Relaxed structures: Hf2ZrTiN4

Films of Hf2ZrTiN4 with (010) faces were cut to different thicknesses. Each has the bulk's composition, and bare surfaces. Indices refer to the conventional cell of the ordered crystal (C2/m). On the hexagonal axes of the simpler crystal in which Ti and Zr aren't told apart, (010) is of the type {11-20}. The in-plane lattice was held at the bulk's, and all atoms relaxed.

The (010) surface of Hf2ZrTiN4 (C2/m), 4.7 Å film, relaxed in r2SCAN:
24
Lattice="5.4951 -0.0001 0 -1.8153 10.3376 0 0 0 16.1553" pbc="T T F"
Hf 1.082 2.683 6.456
N 4.382 1.207 6.596
N 2.735 3.876 6.584
Zr -0.822 5.083 6.578
N 0.964 6.422 6.577
Hf 2.723 7.732 6.626
N -1.028 8.964 6.553
Ti 2.801 0.163 6.725
Hf -0.026 7.752 7.998
N 1.83 8.994 8.046
Zr 0 0 8.078
N 1.85 1.344 8.109
N 0.091 3.85 8.092
Ti 1.84 5.169 8.078
N 3.589 6.488 8.064
Hf 3.706 2.586 8.157
Ti 0.878 10.174 9.43
Hf 0.957 2.606 9.529
N 4.708 1.374 9.602
N 2.716 3.916 9.579
Zr 4.501 5.255 9.577
N 0.945 6.462 9.571
N -0.702 9.13 9.56
Hf 2.598 7.654 9.699
